Relaxed structures: Ta2Ni

Films of Ta2Ni with (101) faces were cut to different thicknesses. Each has the bulk's composition, and bare surfaces. The in-plane lattice was held at the bulk's, and all atoms relaxed.

The (101) surface of Ta2Ni (I4/mcm), 5.7 Å film, relaxed in PBE (VASP):
9
Lattice="5.0323 -0.0012 0 -1.1742 4.8934 0 0 0 17.5331" pbc="T T F"
Ta 0.822 1.907 6.701
Ni 3.348 1.429 6.792
Ta 3.422 4.027 7.306
Ta 0.811 4.578 8.415
Ni 2.109 2.325 8.767
Ta 4.603 1.588 9.118
Ta 3.459 3.999 10.227
Ni 0.95 3.32 10.741
Ta 2.003 0.975 10.833
